Relaxed structures: PbSnTe2

Films of PbSnTe2 with (11-20) faces were cut to different thicknesses. Each has the bulk's composition, and bare surfaces. Indices refer to the conventional cell of the ordered crystal (R-3m). On the cubic axes of the simpler crystal in which Sn and Pb aren't told apart, (11-20) is of the type {110}. The in-plane lattice was held at the bulk's, and all atoms relaxed.

The (11-20) surface of PbSnTe2 (R-3m), 4.5 Å film, relaxed in PBEsol (VASP):
8
Lattice="7.8057 -0.0014 0 -2.594 7.3516 0 0 0 15.2502" pbc="T T F"
Te 1.361 1.882 6.467
Te 3.851 5.468 6.467
Sn 3.903 -0.001 6.82
Pb -1.297 3.676 6.84
Pb 0 0 8.41
Sn 2.606 3.675 8.43
Te 5.148 1.792 8.783
Te 0.064 5.558 8.783

The (11-20) surface of PbSnTe2 (R-3m), 6.8 Å film, relaxed in PBEsol (VASP):
12
Lattice="7.8057 -0.0014 0 -2.594 7.3516 0 0 0 17.5004" pbc="T T F"
Te 1.382 1.876 6.595
Pb -1.297 3.676 6.605
Te 3.83 5.475 6.595
Sn 3.903 -0.001 6.686
Pb 0 0 8.75
Te 5.175 1.847 8.75
Sn 2.606 3.675 8.75
Te 0.037 5.504 8.75
Sn 3.903 -0.001 10.815
Te 1.382 1.876 10.905
Pb -1.297 3.676 10.896
Te 3.83 5.475 10.905

The (11-20) surface of PbSnTe2 (R-3m), 9.0 Å film, relaxed in PBEsol (VASP):
16
Lattice="7.8057 -0.0014 0 -2.594 7.3516 0 0 0 19.7506" pbc="T T F"
Te 1.368 1.869 6.399
Te 3.844 5.481 6.399
Sn 3.903 -0.001 6.81
Pb -1.297 3.676 6.761
Pb 0 0 8.399
Sn 2.606 3.675 8.387
Te 5.161 1.824 8.775
Te 0.051 5.526 8.775
Te 1.348 1.85 10.976
Te 3.864 5.5 10.976
Sn 3.903 -0.001 11.364
Pb -1.297 3.676 11.352
Sn 2.606 3.675 12.94
Pb 0 0 12.989
Te 5.141 1.805 13.352
Te 0.071 5.545 13.352
